Relaxed structures: Zr3O

Biaxial strain was applied to Zr3O in the (10-10) plane. Positive strain is tensile. The atoms and the rest of the lattice relaxed, so that the only stress is the imposed one.

Zr3O (P6322), +0.5% biaxial strain in the (10-10) plane, relaxed in PBEsol (VASP):
{"group": "C222_1", "cell": {"a": 5.614, "b": 9.627, "c": 5.185}, "sites": [["O", "4b", 0, 0.3326, 0.75], ["Zr", "4a", 0.1587, 0.5, 0], ["Zr", "8c", 0.1685, 0.1696, 0.0019]]}

Zr3O (P6322), +1% biaxial strain in the (10-10) plane, relaxed in PBEsol (VASP):
{"group": "C222_1", "cell": {"a": 5.642, "b": 9.583, "c": 5.21}, "sites": [["O", "4b", 0, 0.3319, 0.75], ["Zr", "4a", 0.1567, 0.5, 0], ["Zr", "8c", 0.1674, 0.1695, 0.0036]]}

Zr3O (P6322), +1.5% biaxial strain in the (10-10) plane, relaxed in PBEsol (VASP):
{"group": "C222_1", "cell": {"a": 5.67, "b": 9.541, "c": 5.236}, "sites": [["O", "4b", 0, 0.3313, 0.75], ["Zr", "4a", 0.1549, 0.5, 0], ["Zr", "8c", 0.1666, 0.1694, 0.0051]]}

Zr3O (P6322), +1.5% biaxial strain in the (10-10) plane, other dimensions held, relaxed in PBEsol (VASP):
{"group": "C222_1", "cell": {"a": 5.67, "b": 9.676, "c": 5.236}, "sites": [["O", "4b", 0, 0.3323, 0.75], ["Zr", "4a", 0.1566, 0.5, 0], ["Zr", "8c", 0.1685, 0.1701, 0.0027]]}
